Relaxed structures: TiS2

The crystal structure of TiS2 was changed from Fd-3m to trigonal prismatic (2H), octahedral (1T) or pyrite. The composition was held, and the atoms and the lattice relaxed within each structure's symmetry.

TiS2 (Pa-3), unstable to distortion according to a learned potential, relaxed in PBE+D3(BJ) (GPAW):
{"group": "Pa-3", "cell": {"a": 5.938}, "sites": [["S", "8c", 0.1422, 0.6422, 0.8578], ["Ti", "4a", 0, 0, 0]]}
